Relaxed structures: Ge3Si3N8

Shear strain was applied to Ge3Si3N8 between [001] and [010]. The strain is the decrease of the right angle between them, in hundredths of a radian. Indices refer to the conventional cell of the ordered crystal (Imm2). On the cubic axes of the simpler crystal in which Si and Ge aren't told apart, [001] is of the type <100> and [010] is of the type <110>. Only the atoms relaxed in the strained cells.

Ge3Si3N8 (Imm2), +0.75% shear strain between [001] and [010], relaxed in PBE (VASP):
{"group": "Cm", "cell": {"a": 9.833, "b": 5.679, "c": 5.704, "beta": 125.02}, "sites": [["Ge", "2a", 0.2526, 0, 0.752], ["Ge", "2a", 0.3749, 0.5, 0.125], ["Ge", "2a", 0.3751, 0.5, 0.6251], ["N", "2a", 0.1205, 0, 0.345], ["N", "2a", 0.1208, 0, 0.8962], ["N", "2a", 0.1251, 0.5, 0.3588], ["N", "2a", 0.1252, 0.5, 0.8914], ["N", "4b", 0.3634, 0.2552, 0.3637], ["N", "4b", 0.3912, 0.264, 0.8912], ["Si", "2a", 0.4969, 0, 0.497], ["Si", "4b", 0.1249, 0.2493, 0.1248]]}

Ge3Si3N8 (Imm2), +1.5% shear strain between [001] and [010], relaxed in PBE (VASP):
{"group": "Cm", "cell": {"a": 9.798, "b": 5.679, "c": 5.704, "beta": 124.74}, "sites": [["Ge", "2a", 0.2526, 0, 0.7514], ["Ge", "2a", 0.3748, 0.5, 0.1249], ["Ge", "2a", 0.3752, 0.5, 0.6252], ["N", "2a", 0.1203, 0, 0.3448], ["N", "2a", 0.121, 0, 0.8964], ["N", "2a", 0.125, 0.5, 0.3587], ["N", "2a", 0.1252, 0.5, 0.8915], ["N", "4b", 0.3634, 0.2552, 0.3639], ["N", "4b", 0.3912, 0.264, 0.8912], ["Si", "2a", 0.4969, 0, 0.4972], ["Si", "4b", 0.1249, 0.2493, 0.1248]]}

Ge3Si3N8 (Imm2), +2.25% shear strain between [001] and [010], relaxed in PBE (VASP):
{"group": "Cm", "cell": {"a": 9.763, "b": 5.679, "c": 5.704, "beta": 124.45}, "sites": [["Ge", "2a", 0.2526, 0, 0.7509], ["Ge", "2a", 0.3747, 0.5, 0.1249], ["Ge", "2a", 0.3752, 0.5, 0.6254], ["N", "2a", 0.1201, 0, 0.3446], ["N", "2a", 0.1212, 0, 0.8966], ["N", "2a", 0.125, 0.5, 0.3587], ["N", "2a", 0.1253, 0.5, 0.8917], ["N", "4b", 0.3635, 0.2552, 0.3641], ["N", "4b", 0.3912, 0.264, 0.8911], ["Si", "2a", 0.4968, 0, 0.4973], ["Si", "4b", 0.1248, 0.2493, 0.1248]]}
